Tetragonal Ta4FeGe3 from first principles

The starting structure is that of Nb4CrSi3 (I4/mcm), with Cr replaced by Fe, Si replaced by Ge, and Nb replaced by Ta.

VASP relaxed the atoms and the lattice in PBE, with PBE PAW potentials (Fe_pv, Ge_d, Ta_pv), a 520 eV cutoff, Gaussian smearing of 0.1 eV and 6×6×6 k-points along the computed cell's own vectors. The spins are collinear and spin–orbit coupling is left out, so no moment has an orbital part. An atom's moment is the part within a sphere round it, so the atoms' moments needn't add up to the cell's. In a test, such moments on V to Ni lay typically 0.2 to 0.4 μB from measured ordered moments. In a test, a search of spin orders like the one below ended with antiparallel spins for three in four known antiferromagnets, and with parallel ones for seven in eight ferromagnets.

Computing times, on virtual CPUs of a shared Intel Xeon server
Method | k-points | Work | Runs | Total CPU time
PBE (VASP) | 6×6×6 | 1 cell of 16 atoms, relaxed | 3 | 1.8 h
A total includes any relaxation, mostly from another method's geometry, and further runs for band edges, spin states, other properties or references, whose cells and meshes can differ.

The PBE formation energy is against the pure elements, each relaxed by the same method, and has no fitted corrections. In a test on known compounds, such values lay typically 0.05 eV per atom from measured enthalpies, and over 0.18 in one case of ten. It doesn't show whether the crystal is stable against other compounds.

Property | Method and value
Net spin moment of the 16-atom cell | PBE gives 4.81 μB
Formation energy | PBE gives −0.274 eV/atom
Volume | PBE gives 15.93 Å³ per atom

In PBE the state given has parallel spins, and no gap or one of under 0.1 eV. Its spins started with sizes of 3 μB on Fe. The crystal was first relaxed from a start with parallel spins, and one other pattern of signs was then tried at that geometry. The first state is the one given. The other had antiparallel spins that cancel, and lay 340 meV per atom of Fe above it. An order that wasn't tried may lie lower. The relaxation kept the symmetry of the atoms and their starting spins. Any distortions of under 0.02 Å were then averaged out.

The crystal is tetragonal, I4/mcm (No. 140), with a = 10.107 Å, c = 4.991 Å. These and the sites are of the conventional cell, and the computed one has 16 atoms.

Element | Site | Position | Spin moment in PBE (μB)
Fe | 4b | 0, 1/2, 1/4 | 2.40
Ge | 8h | 0.1549, 0.3451, 0 | −0.02
Ge | 4a | 0, 0, 1/4 | 0.00
Ta | 16k | 0.2204, 0.0818, 0 | 0.02